Crystal record: BaCa4Si3 (P4/mmm)

BaCa4Si3 was built from BaMg4Si3 (P4/mmm) by replacing Mg by Ca.

How was it computed?
The DFT code relaxed the cell in PBE, with the DFT code's soft PAW datasets, plane waves to 420 eV, Gaussian smearing of 0.1 eV. A copy was also relaxed with the machine-learned potential SevenNet-l3i5.

Computing times, on virtual CPUs of a shared Intel Xeon (Granite Rapids) server
Method | k-points | One run
PBE | 7×7×4 | 21 s on 1 CPU
SevenNet-l3i5 | n/a | under 1 s on 1 CPU
One run is the wall time to compute the 8-atom cell from scratch, at fixed geometry with those k-points, plus any analysis of its bands, orbitals and charges, which differs between methods.

The density of states is a broadened average over interpolated bands, and can be 20% or more from the value at the Fermi level itself.

What does the calculation predict?
Formation energy (eV/atom): PBE gives −0.393, SevenNet-l3i5 gives −0.419
Volume per atom (Å³): PBE gives 30.22, SevenNet-l3i5 gives 30.13
Bulk modulus (GPa): PBE gives 37, SevenNet-l3i5 gives 38
Density of states at E_F (states/eV per atom): PBE gives 0.63
Shear modulus (GPa): PBE gives 24, SevenNet-l3i5 gives 19
Debye temperature from elasticity (K): PBE gives 322, SevenNet-l3i5 gives 286
Highest phonon at Γ (cm⁻¹): PBE gives 345, SevenNet-l3i5 gives 331

It has no band gap in PBE.

What is known of its stability?
At 0 K, PBE finds no imaginary vibration at the zone centre.

Where are the atoms?
The crystal is tetragonal, P4/mmm (No. 123), with a = 5.018 Å, c = 9.603 Å. Its sites are Ca 4i (0, 1/2, 0.316); Si 1b (0, 0, 1/2), 2h (1/2, 1/2, 0.126); Ba 1a (0, 0, 0).